Relaxed structures: ThCo2P2

In ThCo2P2, one P atom in 12 (4-fold site) was replaced by As, Sb or Bi. All runs used one cell of 30 atoms, in which the atoms and the lattice relaxed.

ThCo2P2 (P4/nmm), spin-polarized, relaxed in r2SCAN (our DFT code):
{"group": "P4/nmm", "origin": 2, "cell": {"a": 4.029, "c": 9.04}, "sites": [["Co", "2a", 0.25, 0.75, 0], ["Co", "2c", 0.25, 0.25, 0.6084], ["P", "2b", 0.25, 0.75, 0.5], ["P", "2c", 0.25, 0.25, 0.8702], ["Th", "2c", 0.25, 0.25, 0.2494]]}

ThCo2P2 (started in P4/nmm), spin-polarized, relaxed in vdW-DF2 (VASP):
{"group": "Cmme", "cell": {"a": 5.888, "b": 5.889, "c": 9.266}, "sites": [["Co", "4a", 0.25, 0, 0], ["Co", "4g", 0, 0.25, 0.3923], ["P", "4b", 0.25, 0, 0.5], ["P", "4g", 0, 0.25, 0.1321], ["Th", "4g", 0, 0.25, 0.7512]]}

As substituting for P (4-fold site) in ThCo2P2 (P4/nmm), 1 in 12, spin-polarized, relaxed in r2SCAN (our DFT code):
{"group": "C222", "cell": {"a": 5.717, "b": 17.156, "c": 9.055}, "sites": [["As", "2d", 0, 0, 0.5], ["Co", "2a", 0, 0, 0], ["Co", "2b", 0, 0.5, 0], ["Co", "4g", 0, 0.1667, 0], ["Co", "4g", 0, 0.3332, 0], ["Co", "4k", 0.25, 0.25, 0.3912], ["Co", "8l", 0.2432, 0.4142, 0.6111], ["P", "2c", 0, 0.5, 0.5], ["P", "4h", 0, 0.167, 0.5], ["P", "4h", 0, 0.3317, 0.5], ["P", "4k", 0.25, 0.25, 0.1297], ["P", "8l", 0.25, 0.0834, 0.8705], ["Th", "4k", 0.25, 0.25, 0.7517], ["Th", "8l", 0.248, 0.4159, 0.2473]]}

As substituting for P (4-fold site) in ThCo2P2 (P4/nmm), 1 in 12, spin-polarized, relaxed in PBEsol (our DFT code):
{"group": "C222", "cell": {"a": 5.643, "b": 16.929, "c": 9.046}, "sites": [["As", "2d", 0, 0, 0.5], ["Co", "2a", 0, 0, 0], ["Co", "2b", 0, 0.5, 0], ["Co", "4g", 0, 0.1667, 0], ["Co", "4g", 0, 0.3332, 0], ["Co", "4k", 0.25, 0.25, 0.3884], ["Co", "8l", 0.2435, 0.4143, 0.614], ["P", "2c", 0, 0.5, 0.5], ["P", "4h", 0, 0.167, 0.5], ["P", "4h", 0, 0.3319, 0.5], ["P", "4k", 0.25, 0.25, 0.1307], ["P", "8l", 0.2499, 0.0834, 0.8697], ["Th", "4k", 0.25, 0.25, 0.7505], ["Th", "8l", 0.2482, 0.4159, 0.2487]]}

As substituting for P (4-fold site) in ThCo2P2 (P4/nmm), 1 in 12, spin-polarized, relaxed in vdW-DF2 (VASP):
{"group": "C222", "cell": {"a": 5.911, "b": 17.733, "c": 9.286}, "sites": [["As", "2d", 0, 0, 0.5], ["Co", "2a", 0, 0, 0], ["Co", "2b", 0, 0.5, 0], ["Co", "4g", 0, 0.1667, 0], ["Co", "4g", 0, 0.3332, 0], ["Co", "4k", 0.25, 0.25, 0.392], ["Co", "8l", 0.242, 0.4138, 0.6116], ["P", "2c", 0, 0.5, 0.5], ["P", "4h", 0, 0.1666, 0.5], ["P", "4h", 0, 0.3315, 0.5], ["P", "4k", 0.25, 0.25, 0.1324], ["P", "8l", 0.2499, 0.0834, 0.8684], ["Th", "4k", 0.25, 0.25, 0.7524], ["Th", "8l", 0.2475, 0.4156, 0.2462]]}

Sb substituting for P (4-fold site) in ThCo2P2 (P4/nmm), 1 in 12, spin-polarized, relaxed in r2SCAN (our DFT code):
{"group": "C222", "cell": {"a": 5.746, "b": 17.248, "c": 9.11}, "sites": [["Co", "2a", 0, 0, 0], ["Co", "2b", 0, 0.5, 0], ["Co", "4g", 0, 0.1669, 0], ["Co", "4g", 0, 0.3328, 0], ["Co", "4k", 0.25, 0.25, 0.3906], ["Co", "8l", 0.2339, 0.4108, 0.6159], ["P", "2c", 0, 0.5, 0.5], ["P", "4h", 0, 0.1672, 0.5], ["P", "4h", 0, 0.3295, 0.5], ["P", "4k", 0.25, 0.25, 0.1296], ["P", "8l", 0.2492, 0.0835, 0.8714], ["Sb", "2d", 0, 0, 0.5], ["Th", "4k", 0.25, 0.25, 0.7529], ["Th", "8l", 0.2437, 0.4142, 0.2423]]}

Sb substituting for P (4-fold site) in ThCo2P2 (P4/nmm), 1 in 12, spin-polarized, relaxed in PBEsol (our DFT code):
{"group": "C222", "cell": {"a": 5.672, "b": 17.019, "c": 9.1}, "sites": [["Co", "2a", 0, 0, 0], ["Co", "2b", 0, 0.5, 0], ["Co", "4g", 0, 0.167, 0], ["Co", "4g", 0, 0.3328, 0], ["Co", "4k", 0.25, 0.25, 0.3879], ["Co", "8l", 0.2345, 0.411, 0.6187], ["P", "2c", 0, 0.5, 0.5], ["P", "4h", 0, 0.1676, 0.5], ["P", "4h", 0, 0.3299, 0.5], ["P", "4k", 0.25, 0.25, 0.1306], ["P", "8l", 0.2488, 0.0835, 0.871], ["Sb", "2d", 0, 0, 0.5], ["Th", "4k", 0.25, 0.25, 0.7517], ["Th", "8l", 0.244, 0.4143, 0.2439]]}

Sb substituting for P (4-fold site) in ThCo2P2 (P4/nmm), 1 in 12, spin-polarized, relaxed in vdW-DF2 (VASP):
{"group": "C222", "cell": {"a": 5.942, "b": 17.84, "c": 9.343}, "sites": [["Co", "2a", 0, 0, 0], ["Co", "2b", 0, 0.5, 0], ["Co", "4g", 0, 0.167, 0], ["Co", "4g", 0, 0.3326, 0], ["Co", "4k", 0.25, 0.25, 0.3917], ["Co", "8l", 0.2333, 0.4106, 0.6165], ["P", "2c", 0, 0.5, 0.5], ["P", "4h", 0, 0.167, 0.5], ["P", "4h", 0, 0.3297, 0.5], ["P", "4k", 0.25, 0.25, 0.1326], ["P", "8l", 0.2489, 0.0836, 0.8695], ["Sb", "2d", 0, 0, 0.5], ["Th", "4k", 0.25, 0.25, 0.7535], ["Th", "8l", 0.2429, 0.4139, 0.2407]]}

Bi substituting for P (4-fold site) in ThCo2P2 (P4/nmm), 1 in 12, spin-polarized, relaxed in r2SCAN (our DFT code):
{"group": "C222", "cell": {"a": 5.771, "b": 17.321, "c": 9.117}, "sites": [["Bi", "2d", 0, 0, 0.5], ["Co", "2a", 0, 0, 0], ["Co", "2b", 0, 0.5, 0], ["Co", "4g", 0, 0.1669, 0], ["Co", "4g", 0, 0.3327, 0], ["Co", "4k", 0.25, 0.25, 0.3901], ["Co", "8l", 0.229, 0.4087, 0.6176], ["P", "2c", 0, 0.5, 0.5], ["P", "4h", 0, 0.1685, 0.5], ["P", "4h", 0, 0.3282, 0.5], ["P", "4k", 0.25, 0.25, 0.1296], ["P", "8l", 0.2489, 0.0836, 0.8715], ["Th", "4k", 0.25, 0.25, 0.7544], ["Th", "8l", 0.2417, 0.4134, 0.2404]]}

Bi substituting for P (4-fold site) in ThCo2P2 (P4/nmm), 1 in 12, spin-polarized, relaxed in PBEsol (our DFT code):
{"group": "C222", "cell": {"a": 5.696, "b": 17.087, "c": 9.108}, "sites": [["Bi", "2d", 0, 0, 0.5], ["Co", "2a", 0, 0, 0], ["Co", "2b", 0, 0.5, 0], ["Co", "4g", 0, 0.167, 0], ["Co", "4g", 0, 0.3327, 0], ["Co", "4k", 0.25, 0.25, 0.3873], ["Co", "8l", 0.2299, 0.409, 0.6209], ["P", "2c", 0, 0.5, 0.5], ["P", "4h", 0, 0.1688, 0.5], ["P", "4h", 0, 0.3288, 0.5], ["P", "4k", 0.25, 0.25, 0.1305], ["P", "8l", 0.2485, 0.0835, 0.8714], ["Th", "4k", 0.25, 0.25, 0.753], ["Th", "8l", 0.2421, 0.4135, 0.2421]]}

Bi substituting for P (4-fold site) in ThCo2P2 (P4/nmm), 1 in 12, spin-polarized, relaxed in vdW-DF2 (VASP):
{"group": "C222", "cell": {"a": 5.97, "b": 17.93, "c": 9.356}, "sites": [["Bi", "2d", 0, 0, 0.5], ["Co", "2a", 0, 0, 0], ["Co", "2b", 0, 0.5, 0], ["Co", "4g", 0, 0.167, 0], ["Co", "4g", 0, 0.3325, 0], ["Co", "4k", 0.25, 0.25, 0.3914], ["Co", "8l", 0.227, 0.408, 0.6201], ["P", "2c", 0, 0.5, 0.5], ["P", "4h", 0, 0.1679, 0.5], ["P", "4h", 0, 0.3284, 0.5], ["P", "4k", 0.25, 0.25, 0.133], ["P", "8l", 0.2485, 0.0837, 0.87], ["Th", "4k", 0.25, 0.25, 0.7548], ["Th", "8l", 0.2403, 0.4128, 0.2384]]}
